Computed properties of Ag3InGa3 (P63/mmc)

The starting structure is a calculated one from the Alexandria database (agm005909414).

VASP relaxed the cell in r2SCAN, with PBE PAW potentials (Ga_d, Ag, In_d), a 450 eV cutoff, Gaussian smearing of 0.1 eV. A copy was also relaxed with PBEsol (VASP) and the machine-learned potential PET-OMat-S.

Computing times, on virtual CPUs of a shared Intel Xeon server
Method | k-points | One run
r2SCAN (VASP) | 5×5×7 | not given
r2SCAN (GPAW) | 5×5×7 | 9.2 min on 8 CPUs
PBEsol (VASP) | 5×5×7 | not given
PET-OMat-S | n/a | under 1 s on 1 CPU
One run is the wall time to compute the 14-atom cell from scratch, at fixed geometry with those k-points, plus any analysis of its bands, orbitals and charges, which differs between methods.

The density of states is a broadened average over interpolated bands, and can be 20% or more from the value at the Fermi level itself.

data_Ag3InGa3
_symmetry_space_group_name_H-M 'P63/mmc'
_symmetry_Int_Tables_number 194
_cell_length_a 8.138
_cell_length_b 8.138
_cell_length_c 4.785
_cell_angle_alpha 90
_cell_angle_beta 90
_cell_angle_gamma 120
loop_
_atom_site_label
_atom_site_fract_x
_atom_site_fract_y
_atom_site_fract_z
Ga1 0.2264 0.1132 0.25
Ag1 0.5482 0.0963 0.25
In1 0.3333 0.6667 0.25

Formation energy (eV/atom): r2SCAN gives 0.082, PBEsol gives 0.043, PET-OMat-S gives 0.034
Volume per atom (Å³): r2SCAN gives 19.60, PBEsol gives 19.07, PET-OMat-S gives 20.52
Bulk modulus (GPa): PBEsol gives 76
Density of states within 0.4 eV of E_F (states/eV per atom): r2SCAN gives 0.39, PBEsol gives 0.41
Highest phonon at Γ (cm⁻¹): PBEsol gives 202, PET-OMat-S gives 185

It has no band gap in r2SCAN.

At 0 K, PBEsol finds a vibration that is very soft or unstable. In r2SCAN it is unstable against its elements.